Relaxed structures from a DFT study of Re on Ge's site in GeTe (R3m)

They can include metastable forms and reference structures, such as a clean host or a free molecule. Learned potentials proposed many of the starting structures, and made any amorphous part.

A periodic cell (Ge24ReTe25, charge +3, atomic moments summing to 1.8 μB), relaxed in r2SCAN+rVV10:
50
Lattice="0 0 -10.8076 10.4285 6.0209 -3.6025 0 -12.0418 -3.6025" pbc="T T T"
Ge 8.34 -4.838 -14.423
Ge 10.406 -1.187 -14.39
Te 0.039 -9.807 -13.209
Te 8.548 4.93 -13.134
Te 6.318 1.244 -12.968
Te 2.111 -6.063 -12.948
Te 6.312 -6.027 -12.907
Te 4.226 -2.421 -12.95
Te 8.377 -2.409 -12.895
Ge 6.09 -3.578 -10.966
Ge 2.014 -3.673 -10.866
Ge 4.168 0.015 -10.879
Ge 6.239 3.595 -10.852
Ge 4.122 -7.248 -10.829
Ge 10.392 -3.619 -10.848
Ge 8.283 -0.002 -10.837
Ge 10.413 3.623 -10.82
Te 1.96 -1.099 -9.614
Te 4.175 -4.791 -9.376
Te 4.212 2.426 -9.381
Te 2.095 -8.446 -9.3
Te 0.029 -4.817 -9.324
Te 6.238 -1.172 -9.347
Te 8.369 2.455 -9.3
Te 8.501 -4.862 -9.204
Ge 6.258 -6.015 -7.274
Ge 8.267 -2.449 -7.261
Ge 10.382 1.052 -7.347
Ge 2.073 -6.012 -7.233
Ge 4.183 -2.439 -7.184
Ge 2.042 1.17 -7.203
Ge 6.224 1.169 -7.226
Ge 8.303 4.791 -7.235
Te 4.239 -7.194 -5.763
Te 8.374 -0.013 -5.768
Te 0.02 -7.171 -5.743
Te 2.106 -3.589 -5.696
Te 6.279 -3.593 -5.718
Te 0.019 0.006 -5.683
Te 4.172 0.008 -5.693
Te 6.266 3.614 -5.694
Ge 2.107 -8.45 -3.674
Ge 2.054 -1.225 -3.655
Ge 4.236 2.444 -3.697
Ge 8.346 2.399 -3.675
Ge 4.142 -4.875 -3.635
Ge 6.258 -1.223 -3.625
Te 1.996 1.15 -2.084
Te 0.038 -2.257 -2.007
Re 0.014 0.005 -0.364

A periodic cell (Ge24ReTe25, charge +1, atomic moments summing to 1.7 μB), relaxed in r2SCAN+rVV10:
50
Lattice="0 0 -10.8076 10.4285 6.0209 -3.6025 0 -12.0418 -3.6025" pbc="T T T"
Ge 8.335 -4.858 -14.439
Ge 10.389 -1.172 -14.412
Te 0.061 -9.798 -13.177
Te 8.52 4.913 -13.11
Te 2.107 -6.054 -12.964
Te 6.302 1.221 -12.957
Te 6.29 -6.024 -12.927
Te 4.22 -2.415 -12.93
Te 8.37 -2.41 -12.909
Ge 2.045 -3.631 -10.858
Ge 6.131 -3.579 -10.897
Ge 10.402 -3.617 -10.863
Ge 4.175 0.011 -10.895
Ge 8.301 -0.001 -10.862
Ge 4.133 -7.261 -10.84
Ge 6.257 3.609 -10.835
Ge 10.394 3.627 -10.837
Te 1.977 -1.08 -9.578
Te 6.241 -1.175 -9.363
Te 2.104 -8.439 -9.304
Te 0.015 -4.813 -9.34
Te 4.175 -4.782 -9.336
Te 4.226 2.435 -9.345
Te 8.362 2.436 -9.323
Te 8.508 -4.878 -9.235
Ge 6.246 -6.054 -7.265
Ge 8.315 -2.443 -7.251
Ge 10.398 1.088 -7.28
Ge 8.317 4.799 -7.261
Ge 2.066 -6.013 -7.232
Ge 4.188 -2.463 -7.206
Ge 2.077 1.195 -7.235
Ge 6.212 1.182 -7.242
Te 4.211 -7.203 -5.752
Te 0.023 -7.183 -5.719
Te 2.103 -3.595 -5.71
Te 6.273 -3.608 -5.734
Te 0.029 0.015 -5.711
Te 4.181 0.014 -5.701
Te 8.378 -0.017 -5.732
Te 6.258 3.608 -5.717
Re 10.409 6.009 -3.9
Ge 2.097 -8.435 -3.687
Ge 4.151 -4.86 -3.663
Ge 2.067 -1.228 -3.675
Ge 4.186 2.41 -3.677
Ge 8.312 2.41 -3.665
Ge 6.26 -1.232 -3.628
Te 1.968 1.126 -2.087
Te 0.036 -2.233 -2.042

A periodic cell (Ge24ReTe25, charge -1), relaxed in r2SCAN+rVV10:
50
Lattice="0 0 -10.8076 10.4285 6.0209 -3.6025 0 -12.0418 -3.6025" pbc="T T T"
Ge 8.338 -4.858 -14.468
Ge 10.394 -1.168 -14.441
Te 0.029 -9.809 -13.146
Te 8.517 4.915 -13.119
Te 2.104 -6.031 -12.97
Te 6.266 -6.024 -12.957
Te 4.209 -2.416 -12.94
Te 8.355 -2.425 -12.949
Te 6.265 1.192 -12.949
Ge 4.149 -7.269 -10.854
Ge 10.417 -3.593 -10.897
Ge 4.167 -0.044 -10.858
Ge 8.336 0.008 -10.88
Ge 10.394 3.628 -10.868
Ge 2.122 -3.607 -10.815
Ge 6.279 -3.642 -10.773
Ge 6.26 3.611 -10.847
Te 1.952 -1.1 -9.544
Te 0.01 -4.819 -9.362
Te 6.261 -1.188 -9.369
Te 8.347 2.415 -9.355
Te 2.095 -8.445 -9.33
Te 8.579 -4.937 -9.271
Te 4.199 -4.8 -9.316
Te 4.214 2.427 -9.35
Ge 2.083 1.198 -7.274
Ge 6.214 1.201 -7.255
Ge 8.337 4.811 -7.309
Ge 6.241 -6.095 -7.223
Ge 2.052 -6.014 -7.237
Ge 4.194 -2.462 -7.24
Ge 8.368 -2.386 -7.208
Ge 10.416 1.238 -7.167
Te 6.263 -3.611 -5.755
Te 0.021 0.008 -5.753
Te 0.017 -7.195 -5.729
Te 4.168 -7.219 -5.744
Te 2.083 -3.597 -5.748
Te 4.168 0.008 -5.729
Te 8.374 0.014 -5.712
Te 6.264 3.612 -5.748
Re 10.406 6.003 -3.797
Ge 2.051 -8.418 -3.653
Ge 4.173 -4.835 -3.676
Ge 2.097 -1.227 -3.697
Ge 6.251 -1.243 -3.634
Ge 4.111 2.369 -3.619
Ge 8.271 2.428 -3.618
Te 0.017 -2.148 -2.068
Te 1.906 1.098 -2.087

A periodic cell (Ge24ReTe25, charge +5, atomic moments summing to 1.8 μB), relaxed in r2SCAN+rVV10:
50
Lattice="0 0 -10.8076 10.4285 6.0209 -3.6025 0 -12.0418 -3.6025" pbc="T T T"
Ge 6.198 -8.459 -14.442
Ge 8.379 -4.837 -14.411
Ge 6.258 -1.242 -14.42
Ge 10.422 -1.195 -14.424
Te 0.039 -9.819 -13.233
Te 8.568 4.937 -13.153
Te 2.113 -6.066 -12.951
Te 6.317 1.227 -12.974
Te 6.341 -6.033 -12.944
Te 4.228 -2.441 -12.948
Te 8.405 -2.406 -12.939
Ge 2.022 -3.696 -10.887
Ge 6.052 -3.577 -10.924
Ge 4.179 0.044 -10.859
Ge 8.267 -7.264 -10.801
Ge 4.11 -7.24 -10.798
Ge 10.372 -3.633 -10.804
Ge 8.27 0.006 -10.825
Te 1.948 -1.115 -9.652
Te 0.041 -4.829 -9.363
Te 4.157 -4.791 -9.373
Te 6.233 -1.154 -9.352
Te 4.2 2.414 -9.353
Te 8.387 2.492 -9.36
Te 2.092 -8.471 -9.317
Te 6.24 -8.435 -9.281
Te 8.481 -4.885 -9.177
Ge 8.289 -2.432 -7.262
Ge 10.357 1.031 -7.302
Ge 2.051 -5.998 -7.214
Ge 6.276 -6.005 -7.246
Ge 0.001 -2.356 -7.229
Ge 4.222 -2.407 -7.204
Ge 2.049 1.18 -7.21
Ge 6.211 1.163 -7.215
Te 4.233 -7.174 -5.782
Te 2.129 -3.55 -5.76
Te 8.364 -0.024 -5.758
Te 0.004 -7.16 -5.742
Te 6.298 -3.575 -5.747
Te 0.045 0.014 -5.686
Te 4.166 0.028 -5.717
Ge 8.344 2.393 -3.657
Ge 4.294 2.474 -3.741
Ge 2.125 -8.45 -3.646
Ge 4.142 -4.896 -3.615
Ge 2.016 -1.251 -3.607
Te 1.96 1.121 -2.059
Te 0.005 -2.275 -1.988
Re 0.042 0.009 -0.37

A periodic cell (Ge24ReTe25, atomic moments summing to 0.9 μB), relaxed in r2SCAN+rVV10:
50
Lattice="0 0 -10.8076 10.4285 6.0209 -3.6025 0 -12.0418 -3.6025" pbc="T T T"
Ge 8.333 -4.872 -14.455
Ge 10.386 -1.175 -14.428
Te 0.041 -9.807 -13.168
Te 8.507 4.905 -13.115
Te 2.109 -6.053 -12.97
Te 6.284 -6.027 -12.934
Te 4.218 -2.419 -12.932
Te 8.366 -2.419 -12.93
Te 6.281 1.203 -12.946
Ge 6.16 -3.602 -10.864
Ge 10.405 -3.611 -10.888
Ge 4.159 -0.014 -10.873
Ge 8.307 -0.003 -10.873
Ge 10.38 3.627 -10.852
Ge 4.142 -7.269 -10.85
Ge 2.062 -3.633 -10.839
Ge 6.257 3.604 -10.837
Te 1.961 -1.095 -9.567
Te 6.246 -1.177 -9.368
Te 2.107 -8.442 -9.32
Te 8.538 -4.868 -9.251
Te 0.01 -4.82 -9.342
Te 4.184 -4.79 -9.324
Te 4.221 2.428 -9.337
Te 8.356 2.428 -9.328
Ge 10.393 1.114 -7.253
Ge 2.082 1.195 -7.252
Ge 6.239 -6.09 -7.229
Ge 2.054 -6.013 -7.229
Ge 4.184 -2.466 -7.225
Ge 8.32 -2.435 -7.239
Ge 6.21 1.191 -7.25
Ge 8.332 4.809 -7.247
Te 0.022 -7.188 -5.723
Te 4.189 -7.216 -5.74
Te 2.096 -3.597 -5.73
Te 6.265 -3.612 -5.74
Te 0.028 0.012 -5.725
Te 4.179 0.014 -5.717
Te 8.376 -0.014 -5.726
Te 6.262 3.609 -5.723
Re 10.377 5.985 -3.85
Ge 2.075 -8.443 -3.668
Ge 4.152 -4.857 -3.673
Ge 2.075 -1.23 -3.688
Ge 6.255 -1.247 -3.625
Ge 4.129 2.377 -3.645
Ge 8.278 2.416 -3.628
Te 1.925 1.106 -2.089
Te 0.057 -2.221 -2.05

A periodic cell (Ge24ReTe25, charge +2, atomic moments summing to 2.5 μB), relaxed in r2SCAN+rVV10:
50
Lattice="0 0 -10.8076 10.4285 6.0209 -3.6025 0 -12.0418 -3.6025" pbc="T T T"
Ge 8.328 -4.848 -14.428
Ge 10.394 -1.177 -14.408
Te 0.047 -9.799 -13.191
Te 8.538 4.926 -13.125
Te 2.1 -6.066 -12.962
Te 6.31 1.227 -12.962
Te 6.286 -6.026 -12.92
Te 4.221 -2.423 -12.931
Te 8.372 -2.414 -12.905
Ge 2.038 -3.644 -10.869
Ge 6.108 -3.562 -10.93
Ge 4.178 0.024 -10.886
Ge 8.29 -0.003 -10.853
Ge 4.13 -7.251 -10.831
Ge 10.399 -3.626 -10.848
Ge 6.237 3.595 -10.832
Ge 10.399 3.616 -10.827
Te 1.971 -1.093 -9.593
Te 6.232 -1.176 -9.359
Te 2.099 -8.442 -9.295
Te 0.022 -4.82 -9.334
Te 4.172 -4.775 -9.349
Te 4.215 2.428 -9.338
Te 8.356 2.433 -9.316
Te 8.485 -4.88 -9.221
Ge 6.251 -6.014 -7.269
Ge 8.3 -2.443 -7.263
Ge 10.404 1.051 -7.321
Ge 8.31 4.797 -7.261
Ge 2.073 -6.011 -7.228
Ge 4.185 -2.455 -7.204
Ge 2.065 1.186 -7.208
Ge 6.222 1.176 -7.231
Te 4.223 -7.196 -5.757
Te 0.017 -7.178 -5.72
Te 2.099 -3.588 -5.705
Te 6.27 -3.597 -5.73
Te 0.015 0.006 -5.693
Te 4.175 0.013 -5.69
Te 8.383 -0.022 -5.745
Te 6.251 3.607 -5.706
Ge 2.116 -8.445 -3.681
Ge 4.143 -4.87 -3.652
Ge 8.347 2.392 -3.668
Ge 4.256 2.454 -3.726
Ge 2.057 -1.222 -3.648
Ge 6.262 -1.227 -3.623
Te 1.989 1.146 -2.082
Te 0.016 -2.256 -2.021
Re 0.02 0.008 -0.356

A periodic cell (Ge24ReTe25, charge +4, atomic moments summing to 1.1 μB), relaxed in r2SCAN+rVV10:
50
Lattice="0 0 -10.8076 10.4285 6.0209 -3.6025 0 -12.0418 -3.6025" pbc="T T T"
Te 8.546 -7.097 -16.747
Ge 8.349 -4.851 -14.412
Ge 6.266 -1.236 -14.417
Ge 10.41 -1.184 -14.394
Te 0.043 -9.811 -13.237
Te 2.124 -6.079 -12.954
Te 6.316 1.23 -12.975
Te 6.327 -6.045 -12.924
Te 4.229 -2.44 -12.946
Te 8.393 -2.425 -12.908
Ge 6.064 -3.57 -10.961
Ge 2.005 -3.681 -10.867
Ge 4.149 0.014 -10.869
Ge 4.122 -7.234 -10.811
Ge 10.377 -3.614 -10.82
Ge 8.251 -0.018 -10.84
Ge 6.214 3.56 -10.842
Ge 10.401 3.626 -10.804
Te 1.941 -1.118 -9.616
Te 4.159 -4.79 -9.374
Te 4.197 2.402 -9.366
Te 2.098 -8.46 -9.308
Te 0.026 -4.815 -9.313
Te 6.214 -1.171 -9.348
Te 10.412 -1.142 -9.344
Te 8.36 2.444 -9.309
Te 8.486 -4.876 -9.198
Ge 6.251 -6.008 -7.269
Ge 8.263 -2.457 -7.268
Ge 10.4 1.031 -7.35
Ge 2.037 -6.016 -7.226
Ge 4.178 -2.441 -7.195
Ge 2.024 1.16 -7.185
Ge 6.233 1.165 -7.209
Ge 8.305 4.788 -7.223
Te 4.216 -7.191 -5.766
Te 8.379 -0.021 -5.787
Te 1.985 -10.893 -5.685
Te 2.095 -3.578 -5.72
Te 6.278 -3.595 -5.731
Te 0.015 -0.005 -5.657
Te 4.159 0.006 -5.701
Te 6.258 3.608 -5.694
Ge 2.157 -8.455 -3.669
Ge 4.248 2.446 -3.721
Ge 8.354 2.409 -3.664
Ge 4.148 -4.888 -3.628
Ge 2.06 -1.211 -3.648
Te 0.036 -2.261 -2.004
Re 0.017 0.007 -0.369

A periodic cell (Ge49ReTe50, charge +1, atomic moments summing to 1.7 μB), relaxed in r2SCAN+rVV10:
100
Lattice="10.4285 -6.0209 -7.205 0 12.0418 -7.205 10.4285 6.0209 7.205" pbc="T T T"
Ge 10.431 3.608 -10.885
Ge 8.35 7.166 -10.885
Ge 12.511 7.189 -10.878
Te 10.432 -1.142 -9.412
Te 8.351 2.481 -9.389
Te 12.501 2.48 -9.395
Te 6.266 6.081 -9.388
Te 10.429 6.095 -9.375
Te 14.591 6.083 -9.394
Te 4.182 9.697 -9.395
Te 8.338 9.674 -9.361
Te 12.523 9.675 -9.367
Te 16.68 9.693 -9.385
Ge 10.436 1.129 -7.287
Ge 8.353 4.761 -7.258
Ge 12.5 4.761 -7.255
Ge 6.255 8.388 -7.261
Ge 14.61 8.382 -7.262
Ge 10.427 8.356 -7.238
Ge 8.334 11.988 -7.215
Ge 12.522 11.996 -7.212
Te 10.435 -3.718 -6.037
Te 1.903 10.996 -5.954
Te 18.933 10.985 -5.963
Te 8.353 0.019 -5.806
Te 12.506 0.018 -5.808
Te 10.427 3.648 -5.792
Te 14.631 3.648 -5.758
Te 6.236 3.65 -5.772
Te 4.145 7.299 -5.799
Te 8.332 7.276 -5.774
Te 12.52 7.272 -5.777
Te 16.708 7.295 -5.793
Te 6.216 10.902 -5.768
Te 14.629 10.895 -5.773
Te 10.427 10.907 -5.72
Ge 14.595 -1.272 -3.655
Ge 16.579 2.408 -3.682
Ge 2.089 5.987 -3.672
Ge 10.428 5.96 -3.661
Ge 18.779 5.982 -3.67
Ge 4.181 9.598 -3.655
Ge 10.422 13.117 -3.661
Ge 6.254 13.198 -3.661
Ge 14.612 13.201 -3.662
Ge 6.281 -1.269 -3.65
Ge 10.434 -1.215 -3.59
Ge 4.217 2.379 -3.631
Ge 8.341 2.364 -3.629
Ge 12.504 2.36 -3.639
Ge 6.253 5.977 -3.65
Ge 14.6 5.99 -3.647
Ge 8.351 9.577 -3.639
Ge 12.518 9.565 -3.639
Ge 16.688 9.604 -3.649
Te 10.422 1.241 -2.175
Te 6.253 1.257 -2.155
Te 14.588 1.263 -2.172
Te 4.166 4.877 -2.181
Te 8.334 4.862 -2.188
Te 12.512 4.864 -2.188
Te 16.683 4.873 -2.191
Te 6.233 8.487 -2.164
Te 10.428 8.473 -2.172
Te 14.623 8.491 -2.159
Te 8.339 12.093 -2.173
Te 12.511 12.094 -2.183
Te 1.947 1.152 -2.116
Te 18.91 1.184 -2.097
Te 10.466 15.905 -2.072
Ge 4.182 -0.03 -0.067
Ge 16.672 -0.044 -0.069
Ge 2.103 3.605 -0.085
Ge 18.751 3.589 -0.075
Ge 10.435 10.79 -0.056
Ge 8.349 14.425 -0.052
Ge 12.49 14.413 -0.064
Ge 6.25 3.561 -0.041
Ge 10.431 3.57 -0.016
Ge 14.615 3.568 -0.049
Ge 4.189 7.167 -0.045
Ge 8.347 7.172 -0.035
Ge 12.53 7.17 -0.041
Ge 16.687 7.176 -0.04
Ge 6.279 10.789 -0.04
Ge 14.594 10.79 -0.039
Te 4.157 2.474 1.419
Te 8.33 2.478 1.445
Te 12.527 2.47 1.427
Te 16.687 2.468 1.424
Te 6.266 6.073 1.445
Te 10.431 6.075 1.43
Te 14.595 6.076 1.446
Te 8.363 9.676 1.434
Te 12.498 9.674 1.435
Te 10.423 13.307 1.423
Ge 12.553 4.764 3.508
Ge 10.441 8.381 3.526
Ge 8.353 4.756 3.565
Re 10.398 6.068 6.871

A periodic cell (Ge49ReTe50, charge -1), relaxed in r2SCAN+rVV10:
100
Lattice="10.4285 -6.0209 -7.205 0 12.0418 -7.205 10.4285 6.0209 7.205" pbc="T T T"
Ge 10.435 3.623 -10.886
Ge 8.363 7.162 -10.886
Ge 12.508 7.163 -10.883
Te 10.431 -1.166 -9.42
Te 8.349 2.477 -9.394
Te 12.516 2.477 -9.396
Te 6.262 6.071 -9.397
Te 10.433 6.092 -9.381
Te 14.603 6.074 -9.394
Te 4.157 9.699 -9.396
Te 8.337 9.661 -9.375
Te 12.529 9.661 -9.375
Te 16.706 9.697 -9.396
Ge 10.435 1.131 -7.283
Ge 8.343 4.77 -7.258
Ge 12.527 4.766 -7.256
Ge 6.258 8.396 -7.254
Ge 14.612 8.395 -7.253
Ge 2.103 8.435 -7.206
Ge 10.434 8.417 -7.221
Ge 4.159 11.968 -7.238
Ge 8.343 11.997 -7.226
Ge 12.527 11.994 -7.224
Ge 16.712 11.971 -7.243
Te 10.434 -3.762 -5.993
Te 1.924 10.973 -5.93
Te 18.939 10.972 -5.93
Te 8.352 0.014 -5.81
Te 12.514 0.015 -5.811
Te 6.242 3.645 -5.783
Te 10.433 3.65 -5.795
Te 14.625 3.644 -5.779
Te 4.166 7.284 -5.792
Te 8.34 7.285 -5.773
Te 12.524 7.283 -5.773
Te 16.704 7.281 -5.794
Te 6.232 10.89 -5.772
Te 14.636 10.891 -5.773
Te 10.431 10.922 -5.718
Ge 2.081 5.981 -3.663
Ge 10.433 5.972 -3.661
Ge 18.789 5.981 -3.661
Ge 4.174 9.605 -3.657
Ge 16.696 9.603 -3.655
Ge 14.605 13.209 -3.652
Ge 6.264 -1.268 -3.64
Ge 14.608 -1.269 -3.64
Ge 10.434 -1.226 -3.599
Ge 4.112 2.313 -3.558
Ge 16.749 2.317 -3.561
Ge 8.322 2.355 -3.646
Ge 12.547 2.356 -3.644
Ge 6.236 5.962 -3.645
Ge 14.633 5.963 -3.647
Ge 8.361 9.616 -3.625
Ge 12.508 9.615 -3.626
Ge 6.264 13.209 -3.65
Ge 10.436 13.286 -3.52
Te 6.246 1.245 -2.155
Te 10.431 1.242 -2.198
Te 14.618 1.245 -2.155
Te 4.155 4.85 -2.171
Te 16.706 4.85 -2.173
Te 8.337 4.857 -2.193
Te 12.528 4.857 -2.195
Te 6.239 8.485 -2.168
Te 10.432 8.483 -2.164
Te 14.627 8.485 -2.169
Te 1.85 1.13 -2.107
Te 19.017 1.131 -2.106
Te 8.342 12.118 -2.142
Te 12.523 12.118 -2.144
Te 10.435 15.964 -2.071
Ge 4.197 7.172 -0.052
Ge 8.334 7.177 -0.051
Ge 12.538 7.178 -0.052
Ge 6.27 10.78 -0.058
Ge 14.602 10.78 -0.058
Ge 10.435 3.546 -0.038
Ge 2.081 3.58 -0.038
Ge 6.245 3.56 -0.044
Ge 14.625 3.561 -0.046
Ge 18.789 3.579 -0.043
Ge 16.675 7.175 -0.05
Ge 10.434 10.806 -0.041
Ge 8.342 14.455 -0.005
Te 4.17 2.455 1.429
Te 8.339 2.456 1.421
Te 12.527 2.455 1.42
Te 16.694 2.458 1.425
Te 6.276 6.062 1.442
Te 10.433 6.071 1.4
Te 14.588 6.064 1.443
Te 8.354 9.671 1.43
Te 12.511 9.671 1.432
Te 10.433 13.308 1.44
Ge 10.435 8.383 3.444
Ge 8.357 4.786 3.506
Ge 12.514 4.783 3.502
Re 10.43 6.019 6.987

A periodic cell (Ge49ReTe50, atomic moments summing to 0.9 μB), relaxed in r2SCAN+rVV10:
100
Lattice="10.4285 -6.0209 -7.205 0 12.0418 -7.205 10.4285 6.0209 7.205" pbc="T T T"
Ge 10.433 3.61 -10.896
Ge 8.354 7.149 -10.897
Ge 12.506 7.168 -10.893
Te 10.429 -1.154 -9.433
Te 8.346 2.477 -9.403
Te 12.509 2.476 -9.406
Te 6.263 6.073 -9.401
Te 10.429 6.093 -9.388
Te 14.589 6.076 -9.406
Te 4.17 9.696 -9.406
Te 8.334 9.668 -9.376
Te 12.525 9.67 -9.381
Te 16.689 9.693 -9.396
Ge 10.433 1.119 -7.296
Ge 12.516 4.75 -7.265
Ge 8.344 4.755 -7.271
Ge 6.26 8.387 -7.274
Ge 14.601 8.384 -7.269
Ge 4.173 11.977 -7.271
Ge 16.683 11.969 -7.271
Ge 10.428 8.375 -7.238
Ge 8.332 11.992 -7.227
Ge 12.527 11.996 -7.221
Te 10.429 -3.74 -6.037
Te 1.934 10.979 -5.956
Te 18.91 10.971 -5.957
Te 8.351 0.01 -5.818
Te 12.506 0.01 -5.82
Te 6.239 3.645 -5.79
Te 10.426 3.643 -5.802
Te 14.622 3.642 -5.78
Te 4.157 7.29 -5.81
Te 8.334 7.276 -5.784
Te 12.517 7.271 -5.785
Te 16.697 7.287 -5.803
Te 6.221 10.892 -5.781
Te 14.628 10.887 -5.777
Te 10.426 10.912 -5.721
Ge 6.274 -1.274 -3.659
Ge 14.598 -1.273 -3.659
Ge 8.328 2.357 -3.652
Ge 12.528 2.355 -3.655
Ge 2.085 5.978 -3.679
Ge 6.237 5.958 -3.661
Ge 10.43 5.958 -3.677
Ge 14.616 5.968 -3.658
Ge 18.778 5.975 -3.677
Ge 4.172 9.591 -3.671
Ge 16.693 9.594 -3.666
Ge 6.255 13.197 -3.669
Ge 14.607 13.2 -3.669
Ge 10.433 -1.218 -3.598
Ge 4.143 2.316 -3.589
Ge 16.683 2.329 -3.609
Ge 8.353 9.58 -3.643
Ge 12.513 9.57 -3.643
Ge 10.424 13.146 -3.639
Te 6.252 1.249 -2.166
Te 10.426 1.242 -2.193
Te 14.595 1.25 -2.17
Te 4.156 4.853 -2.186
Te 8.333 4.856 -2.205
Te 12.517 4.855 -2.204
Te 16.694 4.851 -2.19
Te 6.229 8.478 -2.18
Te 10.427 8.469 -2.173
Te 14.627 8.482 -2.174
Te 8.335 12.093 -2.176
Te 12.515 12.092 -2.184
Te 1.87 1.149 -2.128
Te 18.979 1.175 -2.124
Te 10.449 15.899 -2.065
Ge 2.099 3.583 -0.083
Ge 6.242 3.553 -0.059
Ge 14.619 3.557 -0.06
Ge 18.753 3.573 -0.08
Ge 4.191 7.163 -0.055
Ge 8.336 7.172 -0.053
Ge 12.536 7.171 -0.057
Ge 16.68 7.169 -0.052
Ge 6.262 10.776 -0.064
Ge 10.432 10.787 -0.057
Ge 14.602 10.779 -0.062
Ge 10.431 3.558 -0.04
Ge 8.344 14.428 -0.037
Ge 12.504 14.421 -0.048
Te 4.16 2.46 1.411
Te 8.331 2.471 1.421
Te 12.524 2.467 1.416
Te 16.687 2.459 1.415
Te 6.271 6.064 1.434
Te 10.431 6.076 1.403
Te 14.588 6.065 1.436
Te 8.346 9.673 1.42
Te 12.51 9.671 1.423
Te 10.425 13.305 1.426
Ge 10.433 8.391 3.432
Ge 8.362 4.77 3.548
Ge 12.525 4.771 3.513
Re 10.412 6.024 6.947

A periodic cell (Ge49ReTe50, charge +2, atomic moments summing to 2.5 μB), relaxed in r2SCAN+rVV10:
100
Lattice="10.4285 -6.0209 -7.205 0 12.0418 -7.205 10.4285 6.0209 7.205" pbc="T T T"
Ge 10.438 3.598 -10.889
Ge 8.355 7.184 -10.865
Ge 12.523 7.185 -10.862
Te 10.43 -1.142 -9.416
Te 8.362 2.471 -9.394
Te 12.508 2.473 -9.4
Te 6.267 6.079 -9.385
Te 10.435 6.084 -9.356
Te 14.6 6.079 -9.386
Te 4.193 9.695 -9.384
Te 8.341 9.677 -9.358
Te 12.529 9.679 -9.356
Te 16.673 9.695 -9.387
Ge 10.439 1.126 -7.284
Ge 12.491 4.761 -7.252
Ge 6.261 8.384 -7.258
Ge 14.61 8.382 -7.26
Ge 8.363 4.756 -7.249
Ge 10.433 8.335 -7.246
Ge 8.345 12.006 -7.203
Ge 12.533 12.007 -7.204
Te 10.437 -3.715 -6.056
Te 1.916 10.998 -5.983
Te 18.944 10.99 -5.981
Te 8.356 0.012 -5.804
Te 12.512 0.01 -5.806
Te 6.228 3.638 -5.759
Te 10.429 3.639 -5.789
Te 14.639 3.64 -5.756
Te 4.147 7.292 -5.796
Te 8.337 7.261 -5.777
Te 12.522 7.262 -5.781
Te 16.716 7.29 -5.799
Te 6.231 10.902 -5.767
Te 14.642 10.904 -5.77
Te 10.435 10.894 -5.726
Ge 6.286 -1.263 -3.653
Ge 14.591 -1.263 -3.656
Ge 4.302 2.415 -3.683
Ge 16.546 2.432 -3.713
Ge 2.096 5.983 -3.674
Ge 10.437 5.96 -3.652
Ge 18.778 5.986 -3.675
Ge 4.188 9.597 -3.659
Ge 10.438 13.056 -3.721
Ge 6.26 13.2 -3.661
Ge 14.615 13.202 -3.665
Ge 10.441 -1.213 -3.586
Ge 8.363 2.368 -3.62
Ge 12.504 2.365 -3.624
Ge 6.277 5.989 -3.635
Ge 14.602 5.999 -3.641
Ge 8.35 9.559 -3.639
Ge 12.529 9.562 -3.639
Ge 16.689 9.594 -3.65
Te 10.43 1.231 -2.16
Te 6.27 1.26 -2.163
Te 14.596 1.268 -2.174
Te 4.179 4.862 -2.187
Te 8.35 4.859 -2.172
Te 12.523 4.858 -2.18
Te 16.68 4.863 -2.193
Te 6.242 8.481 -2.163
Te 10.437 8.466 -2.166
Te 14.625 8.485 -2.158
Te 8.36 12.083 -2.196
Te 12.511 12.083 -2.197
Te 1.958 1.183 -2.1
Te 18.91 1.183 -2.097
Te 10.433 15.876 -2.048
Ge 4.202 -0.026 -0.066
Ge 16.677 -0.022 -0.078
Ge 2.136 3.592 -0.089
Ge 18.744 3.59 -0.094
Ge 10.439 10.79 -0.054
Ge 8.373 14.403 -0.073
Ge 12.505 14.41 -0.07
Ge 6.26 3.568 -0.034
Ge 10.442 3.584 -0.006
Ge 14.621 3.57 -0.04
Ge 4.193 7.161 -0.028
Ge 8.355 7.176 -0.029
Ge 12.524 7.17 -0.029
Ge 16.687 7.162 -0.031
Ge 6.288 10.794 -0.031
Ge 14.588 10.79 -0.026
Te 4.174 2.469 1.424
Te 12.532 2.487 1.448
Te 16.693 2.469 1.419
Te 10.433 6.073 1.438
Te 8.371 9.673 1.434
Te 12.494 9.669 1.438
Te 10.432 13.303 1.417
Te 8.339 2.487 1.45
Te 6.277 6.068 1.454
Te 14.594 6.067 1.453
Ge 10.434 8.396 3.535
Ge 8.329 4.763 3.569
Ge 12.547 4.76 3.569
Re 10.424 6.073 6.81
